ZrTi2TaN4 (P4mm)

This crystal was derived from ZrTi2NbN4 (P4mm; itself made from TiN by substitution) by replacing Nb by Ta.

PBEsol: plane-wave DFT (our DFT code), gave the structure
MACE-MPA-0: machine-learned potential, relaxed for itself
r2SCAN: meta-GGA DFT (our DFT code), relaxed for itself

Computing times, on virtual CPUs of a shared Intel Xeon (Granite Rapids) server
Method | k-points | One run
PBEsol (our DFT code) | 11×11×4 | 50 s on 1 CPU
r2SCAN (our DFT code) | 11×11×4 | 34 s on 1 CPU
MACE-MPA-0 | n/a | under 1 s on 1 CPU
One run is the wall time to compute the 8-atom cell from scratch, at fixed geometry with those k-points, plus any analysis of its bands, orbitals and charges, which differs between methods.

The density of states is a broadened average over interpolated bands, and can be 20% or more from the value at the Fermi level itself.

data_ZrTi2TaN4
_symmetry_space_group_name_H-M 'P4mm'
_symmetry_Int_Tables_number 99
_cell_length_a 3.079
_cell_length_b 3.079
_cell_length_c 8.685
_cell_angle_alpha 90
_cell_angle_beta 90
_cell_angle_gamma 90
loop_
_atom_site_label
_atom_site_fract_x
_atom_site_fract_y
_atom_site_fract_z
N1 0 0 0.2415
N2 0.5 0.5 0.5038
N3 0 0 0.7579
N4 0.5 0.5 0.9967
Ti1 0 0 0.9938
Ti2 0.5 0.5 0.7607
Zr1 0 0 0.5053
Ta1 0.5 0.5 0.2403

Property | Method and value
Formation energy (eV/atom) | PBEsol gives −1.681, MACE-MPA-0 gives −1.542, r2SCAN gives −1.676
Volume per atom (Å³) | PBEsol gives 10.29, MACE-MPA-0 gives 10.70, r2SCAN gives 10.50
Bulk modulus (GPa) | PBEsol gives 296, MACE-MPA-0 gives 264, r2SCAN gives 288
Density of states at E_F (states/eV per atom) | PBEsol gives 0.40, r2SCAN gives 0.39
Shear modulus (GPa) | PBEsol gives 168, MACE-MPA-0 gives 111, r2SCAN gives 167

It has no band gap in PBEsol.

At 0 K, PBEsol finds an imaginary vibration in a supercell of 144 atoms, which may only come from too few k-points, though PBEsol in the program Quantum ESPRESSO finds no imaginary vibration at the zone centre.